Relaxed structures: W2TiVO8

One point defect at a time was put into W2TiVO8: O vacancy (next to 1 V and 2 W); W vacancy (site 2 of 2); V interstitial. The perfect cell has 24 atoms. Its lattice was held, and the atoms relaxed.

W2TiVO8 (Pmm2), spin-polarized, relaxed in r2SCAN:
{"group": "Pmm2", "cell": {"a": 3.922, "b": 6.082, "c": 9.026}, "sites": [["O", "1a", 0, 0, 0.5864], ["O", "1b", 0, 0.5, 0.9242], ["O", "1c", 0.5, 0, 0.4205], ["O", "1d", 0.5, 0.5, 0.0998], ["O", "2g", 0, 0.2465, 0.2446], ["O", "2h", 0.5, 0.2522, 0.7375], ["Ti", "1a", 0, 0, 0.3627], ["V", "1d", 0.5, 0.5, 0.8717], ["W", "1b", 0, 0.5, 0.1348], ["W", "1c", 0.5, 0, 0.6357]]}

W2TiVO8 (Pmm2), spin-polarized, relaxed in PBEsol (doubtful):
{"group": "Pmm2", "cell": {"a": 3.924, "b": 6.017, "c": 8.84}, "sites": [["O", "1a", 0, 0, 0.5903], ["O", "1b", 0, 0.5, 0.9134], ["O", "1c", 0.5, 0, 0.4161], ["O", "1d", 0.5, 0.5, 0.0919], ["O", "2g", 0, 0.2465, 0.2445], ["O", "2h", 0.5, 0.2484, 0.7517], ["Ti", "1a", 0, 0, 0.3648], ["V", "1d", 0.5, 0.5, 0.8683], ["W", "1b", 0, 0.5, 0.1278], ["W", "1c", 0.5, 0, 0.635]]}

A neutral O vacancy (next to 1 V and 2 W) in W2TiVO8 (Pmm2), 24-atom cell, spin-polarized, relaxed in r2SCAN:
{"group": "Fmm2", "cell": {"a": 7.845, "b": 12.163, "c": 18.052}, "sites": [["O", "4a", 0, 0, 0.4607], ["O", "8b", 0.25, 0.25, 0.2075], ["O", "8c", 0, 0.123, 0.1355], ["O", "8c", 0, 0.1279, 0.6202], ["O", "8c", 0, 0.2427, 0.2893], ["O", "8d", 0.2242, 0, 0.0331], ["O", "16e", 0.2148, 0.1274, 0.8793], ["Ti", "8b", 0.25, 0.25, 0.3213], ["V", "4a", 0, 0, 0.0735], ["V", "4a", 0, 0, 0.5539], ["W", "8c", 0, 0.2467, 0.6814], ["W", "8d", 0.1626, 0, 0.9323]]}

A neutral W vacancy (site 2 of 2) in W2TiVO8 (Pmm2), 24-atom cell, spin-polarized, relaxed in r2SCAN:
{"group": "Fmm2", "cell": {"a": 7.845, "b": 12.163, "c": 18.052}, "sites": [["O", "4a", 0, 0, 0.0639], ["O", "4a", 0, 0, 0.5458], ["O", "8b", 0.25, 0.25, 0.2874], ["O", "8c", 0, 0.1219, 0.3801], ["O", "8c", 0, 0.1379, 0.8628], ["O", "8c", 0, 0.2489, 0.2024], ["O", "8d", 0.2339, 0, 0.4621], ["O", "16e", 0.2469, 0.1269, 0.6261], ["Ti", "8d", 0.2336, 0, 0.0643], ["V", "8c", 0, 0.2473, 0.8174], ["W", "4a", 0, 0, 0.4366], ["W", "8b", 0.25, 0.25, 0.1819]]}

A neutral W vacancy (site 2 of 2) in W2TiVO8 (Pmm2), 24-atom cell, spin-polarized, relaxed in PBEsol (doubtful):
{"group": "Fmm2", "cell": {"a": 7.847, "b": 12.034, "c": 17.681}, "sites": [["O", "4a", 0, 0, 0.0639], ["O", "4a", 0, 0, 0.5459], ["O", "8b", 0.25, 0.25, 0.2908], ["O", "8c", 0, 0.1249, 0.3798], ["O", "8c", 0, 0.1343, 0.8647], ["O", "8c", 0, 0.2496, 0.7031], ["O", "8d", 0.236, 0, 0.4594], ["O", "16e", 0.2483, 0.1285, 0.6239], ["Ti", "8d", 0.2321, 0, 0.0628], ["V", "8c", 0, 0.2455, 0.8188], ["W", "4a", 0, 0, 0.4363], ["W", "8b", 0.25, 0.25, 0.1835]]}

A neutral V interstitial in W2TiVO8 (Pmm2), 24-atom cell, spin-polarized, relaxed in r2SCAN:
25
Lattice="-6.0816 3.9223 0.0001 6.0816 3.9223 -0.0001 -0.0001 -3.9223 -9.0262" pbc="T T T"
O 3.041 0 -8.444
O -3.041 0 -8.234
V 3.041 1.872 -7.858
V -3.041 2.05 -7.858
O -1.664 -1.634 -6.307
O -4.418 1.634 -6.307
O -1.664 1.634 -6.307
O 1.664 2.288 -6.307
V -3.041 0 -6.125
W 0 -1.961 -5.496
W 0 1.961 -5.496
O 0.344 0 -5.416
O -0.344 3.922 -5.416
O 0 1.961 -3.544
O 0 5.883 -3.544
Ti 0.092 0 -3.427
Ti -0.092 3.922 -3.427
O -1.604 0 -2.472
O 1.604 3.922 -2.472
O -4.563 3.922 -2.204
O -1.518 3.922 -2.204
W 3.041 3.922 -1.363
W -3.041 3.922 -1.18
O -3.041 1.907 -0.918
O 3.041 2.015 -0.918

A neutral V interstitial in W2TiVO8 (Pmm2), 24-atom cell, spin-polarized, relaxed in PBEsol (doubtful):
25
Lattice="-6.0171 3.9236 0.0001 6.0171 3.9236 -0.0001 -0.0001 -3.9236 -8.8404" pbc="T T T"
O -3.009 0 -8.119
O 3.008 0 -8.035
V -3.009 1.964 -7.621
V 3.008 1.959 -7.621
O -1.643 -1.578 -6.271
O -4.375 1.578 -6.271
O -1.643 1.578 -6.271
O 1.642 2.346 -6.271
V -3.009 0 -6.179
W 0 -1.962 -5.384
O 0.357 0 -5.357
W 0 1.962 -5.384
O -0.357 3.924 -5.357
Ti -0.002 0 -3.394
O 0 1.962 -3.448
Ti 0.002 3.924 -3.394
O 0 5.885 -3.448
O 1.539 0 -2.268
O -1.539 3.924 -2.268
O 1.582 3.924 -2.295
O 4.435 3.924 -2.295
W -3.009 3.924 -1.211
W 3.009 3.924 -1.163
O -3.009 1.962 -0.795
O 3.009 1.962 -0.795
